Crystal record: CrReO4 (P-43m)

CrReO4 was derived from MoReO4 (P-43m; itself a randomly generated crystal) by replacing Mo by Cr.

We optimised the atoms and lattice with plane-wave r2SCAN in our DFT code, keeping the symmetry. For comparison we relaxed it with PBEsol (our DFT code) and the machine-learned potential MACE-MPA-0.

Computing times, on virtual CPUs of a shared Intel Xeon (Granite Rapids) server
Method | k-points | One run
r2SCAN (our DFT code) | 6×6×6 | 76 s on 1 CPU
r2SCAN (VASP) | 6×6×6 | not given
PBEsol (our DFT code) | 6×6×6 | 33 s on 1 CPU
r2SCAN+rVV10 (our DFT code) | 6×6×6 | 2.4 min on 1 CPU
HSEsol (our DFT code) | 3×3×3 | 2 min on 1 CPU
MACE-MPA-0 | n/a | under 1 s on 1 CPU
One run is the wall time to compute the 6-atom cell from scratch, at fixed geometry with those k-points, plus any analysis of its bands, orbitals and charges, which differs between methods.

r2SCAN often misses the gap of magnetic compounds like this one. The spins were started parallel, and another order may lie lower.

Method | Formation energy (eV/atom) | Bulk modulus (GPa) | Shear modulus (GPa)
r2SCAN | −1.545 | n/a | n/a
PBEsol | −1.316 | 96 | 16
MACE-MPA-0 | n/a | 55 | 13

A sample of this composition has been made, with a cell that fits P42/mnm (Mikhailova et al., 2009).

At 0 K, PBEsol finds no imaginary vibration at the zone centre.

The crystal is cubic, P-43m (No. 215), with a = 4.376 Å. Its sites are O 4e (0.268, 0.268, 0.732); Cr 1a (0, 0, 0); Re 1b (1/2, 1/2, 1/2). Cr has 4 O at 2.03 Å; Re has 4 O at 1.76 Å.